Relaxed structures: KNiFeAs2

Films of KNiFeAs2 with (100) faces were cut to different thicknesses. Each has the bulk's composition, and bare surfaces. The in-plane lattice was held at the bulk's, and all atoms relaxed.

The (100) surface of KNiFeAs2 (I-4m2), 3.8 Å film, relaxed in PBE (GPAW) (doubtful):
10
Lattice="3.8029 0 0 0 13.8423 0 0 0 14.8997" pbc="T T F"
As 1.901 11.115 5.91
As 1.901 2.694 6.021
Ni 0 3.682 6.712
Fe 0 10.203 6.673
K 0 13.834 7.306
K 1.901 6.912 7.593
Fe 1.901 3.282 8.226
Ni 1.901 10.603 8.187
As 0 9.615 8.878
As 0 4.193 8.989

The (100) surface of KNiFeAs2 (I-4m2), 5.7 Å film, relaxed in PBE (GPAW) (doubtful):
15
Lattice="3.8029 0 0 0 13.8423 0 0 0 16.7993" pbc="T T F"
K 1.901 6.92 6.209
As 1.901 11.415 6.357
As 1.901 2.394 6.478
Ni 0 3.575 6.716
Fe 0 10.261 6.692
K 0 0 8.4
Fe 1.901 3.709 8.4
As 0 5.123 8.4
As 0 8.761 8.4
Ni 1.901 10.175 8.4
Ni 0 3.575 10.083
Fe 0 10.261 10.108
As 1.901 2.394 10.321
As 1.901 11.415 10.442
K 1.901 6.92 10.591

The (100) surface of KNiFeAs2 (I-4m2), 7.6 Å film, relaxed in PBE (GPAW) (doubtful):
20
Lattice="3.8029 0 0 0 13.8423 0 0 0 18.699" pbc="T T F"
As 1.901 10.551 5.878
K 1.901 6.861 6.423
As 1.901 3.006 6.462
Fe 0 10.036 6.832
Ni 0 4.04 7.048
K 0 0.206 7.447
Ni 1.901 10.048 8.349
Fe 1.901 3.745 8.719
As 0 8.726 8.726
As 0 5.072 9.09
As 1.901 11.993 9.609
As 1.901 1.805 9.973
Fe 0 10.667 9.98
Ni 0 3.127 10.35
K 1.901 7.127 11.252
Ni 1.901 10.961 11.651
Fe 1.901 3.115 11.867
As 0 9.927 12.237
K 0 13.782 12.276
As 0 3.63 12.821
